Tetragonal AuScO2 from first principles

This crystal was derived from AuGaO2 (P4mm; itself made from PbO by substitution) by replacing Ga by Sc.

Method
Structure relaxed by PBE+D3(BJ) in the program VASP.

Computing times, on virtual CPUs of a shared server
Method | k-points | One run
PBE+D3(BJ) (VASP) | 10×10×11 | 56 s on 1 CPU
One run is the wall time to compute the 4-atom cell from scratch, at fixed geometry with those k-points, plus any analysis of its bands, orbitals and charges, which differs between methods.

A machine-learned potential finds that this structure, once disturbed, distorts and gains at least 393 meV per atom. The density of states is a broadened average over interpolated bands, and can be 20% or more from the value at the Fermi level itself. The orbitals' densities at the program's own Fermi level add up to more than the PBE+D3(BJ) density of states. Two such values in three are over 10% too low, and some by half. The Fermi velocity is from interpolated bands, which at times puts it 10 to 20% too low. A review of the runs doubts the density of states from PBE+D3(BJ) (VASP), as the average over energy may be centred away from the program's own Fermi level.

Structure
The crystal is tetragonal (P4mm). Its primitive cell in POSCAR format:
AuScO2
1.0
3.9161 0 0
0 3.9161 0
0 0 3.5717
O Sc Au
2 1 1
Direct
0.5 0 0.9334
0 0.5 0.9334
0 0 0.7761
0.5 0.5 0.3571

Properties
Property | PBE+D3(BJ)
Formation energy (eV/atom) | −1.435
Volume per atom (Å³) | 13.69
Density of states at E_F (states/eV per atom) | 0.38
Mean Fermi velocity (10⁵ m/s) | 2.2

It has no band gap in PBE+D3(BJ), and the states at the Fermi level are mainly O p and Au d.